Ti4ZnN3 (P63/mmc)

The starting structure is a calculated one from the Open Quantum Materials Database.

Method
r2SCAN: meta-GGA DFT (our DFT code), gave the structure
PBEsol: plane-wave DFT (our DFT code), relaxed for itself
HISS+SOC: hybrid DFT (our DFT code), relaxed for itself
PET-OMat-S: machine-learned potential, relaxed for itself

Computing times, on virtual CPUs of a shared AMD EPYC server
Method | k-points | One run
r2SCAN (our DFT code) | 12×12×1 | 35 s on 1 CPU
r2SCAN (VASP) | 12×12×1 | not given
PBEsol (our DFT code) | 12×12×1 | 21 s on 1 CPU
v2-sregTM (VASP) | 12×12×1 | not given
r2SCAN+SOC (our DFT code) | 12×12×1 | 53 s on 2 CPUs
HSE06 (our DFT code) | 11×11×1 | 46 s on 4 CPUs
HISS+SOC (our DFT code) | 11×11×1 | 2 min on 16 CPUs
PET-OMat-S | n/a | under 1 s on 1 CPU
One run is the wall time to compute the 16-atom cell from scratch, at fixed geometry with those k-points, plus any analysis of its bands, orbitals and charges, which differs between methods.

HISS+SOC tends to make a metal's bands too wide and its moments too large, so a GGA is often nearer to measurement. HISS is a doubly range-separated hybrid on PBE, with exact exchange only at middle range. The density of states is a broadened average over interpolated bands, and can be 20% or more from the value at the Fermi level itself.

Structure
The crystal is hexagonal (P63/mmc). Its primitive cell in extended XYZ format, in Å:
16
Lattice="2.9939 0 0 -1.497 2.5928 0 0 0 23.1188" pbc="T T T"
N 0 0 0
N 0 0 11.559
N 0 1.729 14.022
N 1.497 0.864 9.097
N 1.497 0.864 2.463
N 0 1.729 20.656
Ti 0 0 3.575
Ti 0 0 19.544
Ti 0 0 15.134
Ti 0 0 7.984
Ti 0 1.729 1.248
Ti 1.497 0.864 21.871
Ti 1.497 0.864 12.807
Ti 0 1.729 10.311
Zn 0 1.729 5.78
Zn 1.497 0.864 17.339

Stability
At 0 K, PBEsol finds no imaginary vibration at the zone centre.

Properties
Property | Method and value
Formation energy (eV/atom) | r2SCAN gives −1.556, PBEsol gives −1.546, PET-OMat-S gives −1.428
Bulk modulus (GPa) | PBEsol gives 201, PET-OMat-S gives 173
Density of states within 0.4 eV of E_F (states/eV per atom) | r2SCAN gives 0.45, PBEsol gives 0.47, HISS+SOC gives 0.33
Shear modulus (GPa) | PBEsol gives 127, PET-OMat-S gives 101